Relaxed structures: Mo2VSe6

In Mo2VSe6, a fraction x of the Mo atoms was replaced by W. Every composition used one cell of 9 atoms with 2 of these sites, and the atoms and the lattice relaxed.

Mo2VSe6 (Cm), relaxed in r2SCAN+D3(BJ) (VASP):
{"group": "Cm", "cell": {"a": 12.769, "b": 3.313, "c": 9.937, "beta": 120.74}, "sites": [["Mo", "2a", 0.1125, 0, 0.226], ["Mo", "2a", 0.2769, 0.5, 0.5534], ["Se", "2a", 0.0024, 0, 0.7533], ["Se", "2a", 0.1065, 0, 0.4754], ["Se", "2a", 0.1659, 0.5, 0.0786], ["Se", "2a", 0.2787, 0.5, 0.8088], ["Se", "2a", 0.3393, 0, 0.4158], ["Se", "2a", 0.4403, 0, 0.1356], ["V", "2a", 0.4428, 0, 0.8867]]}

Mo2VSe6 (Cm), relaxed in rev-vdW-DF2 (VASP):
{"group": "Cm", "cell": {"a": 12.714, "b": 3.315, "c": 9.924, "beta": 120.58}, "sites": [["Mo", "2a", 0.1124, 0, 0.2258], ["Mo", "2a", 0.2768, 0.5, 0.5533], ["Se", "2a", 0.0042, 0, 0.7531], ["Se", "2a", 0.1046, 0, 0.4756], ["Se", "2a", 0.1678, 0.5, 0.0782], ["Se", "2a", 0.277, 0.5, 0.8092], ["Se", "2a", 0.3411, 0, 0.4152], ["Se", "2a", 0.4383, 0, 0.1359], ["V", "2a", 0.4431, 0, 0.8874]]}

MoWVSe6 (Cm), spin-polarized, relaxed in rev-vdW-DF2 (VASP):
{"group": "Cm", "cell": {"a": 12.851, "b": 3.311, "c": 9.953, "beta": 120.89}, "sites": [["Mo", "2a", 0.2765, 0.5, 0.5526], ["Se", "2a", 0.0027, 0, 0.7519], ["Se", "2a", 0.1053, 0, 0.4765], ["Se", "2a", 0.1668, 0.5, 0.0786], ["Se", "2a", 0.2775, 0.5, 0.8085], ["Se", "2a", 0.3408, 0, 0.4153], ["Se", "2a", 0.4398, 0, 0.1366], ["V", "2a", 0.4424, 0, 0.8856], ["W", "2a", 0.1135, 0, 0.228]]}

W2VSe6 (Cm), relaxed in rev-vdW-DF2 (VASP):
{"group": "Cm", "cell": {"a": 12.868, "b": 3.312, "c": 9.967, "beta": 121.06}, "sites": [["Se", "2a", 0.0031, 0, 0.7529], ["Se", "2a", 0.1051, 0, 0.476], ["Se", "2a", 0.1669, 0.5, 0.0785], ["Se", "2a", 0.2777, 0.5, 0.8087], ["Se", "2a", 0.3409, 0, 0.4157], ["Se", "2a", 0.4393, 0, 0.1356], ["V", "2a", 0.4428, 0, 0.8864], ["W", "2a", 0.1127, 0, 0.2264], ["W", "2a", 0.2769, 0.5, 0.5535]]}
